Relaxed structures: Li2TaNbO6

In Li2TaNbO6, every Nb atom was replaced by V or Sb. Each began in the structure of Li2TaNbO6, and the atoms and the lattice relaxed within its symmetry.

Li2TaVO6 (R3), relaxed in LDA (VASP):
{"group": "R3", "cell": {"a": 4.983, "c": 13.349}, "sites": [["Li", "3a", 0, 0, 0.2911], ["Li", "3a", 0, 0, 0.7809], ["O", "9b", 0.0043, 0.6211, 0.2313], ["O", "9b", 0.0498, 0.354, 0.0683], ["Ta", "3a", 0, 0, 0.0024], ["V", "3a", 0, 0, 0.5035]]}

Li2TaSbO6 (R3), relaxed in LDA (VASP):
{"group": "R3", "cell": {"a": 5.084, "c": 13.611}, "sites": [["Li", "3a", 0, 0, 0.2773], ["Li", "3a", 0, 0, 0.7821], ["O", "9b", 0.0403, 0.6947, 0.5709], ["O", "9b", 0.0406, 0.3442, 0.071], ["Sb", "3a", 0, 0, 0.4953], ["Ta", "3a", 0, 0, 0.996]]}

Li2TaVO6 (R3), held on the lattice of Li2TaNbO6, relaxed in LDA (VASP):
{"group": "R3", "cell": {"a": 5.078, "c": 13.688}, "sites": [["Li", "3a", 0, 0, 0.2207], ["Li", "3a", 0, 0, 0.7048], ["O", "9b", 0.0173, 0.3911, 0.266], ["O", "9b", 0.0636, 0.7244, 0.1026], ["Ta", "3a", 0, 0, 0.9973], ["V", "3a", 0, 0, 0.4953]]}
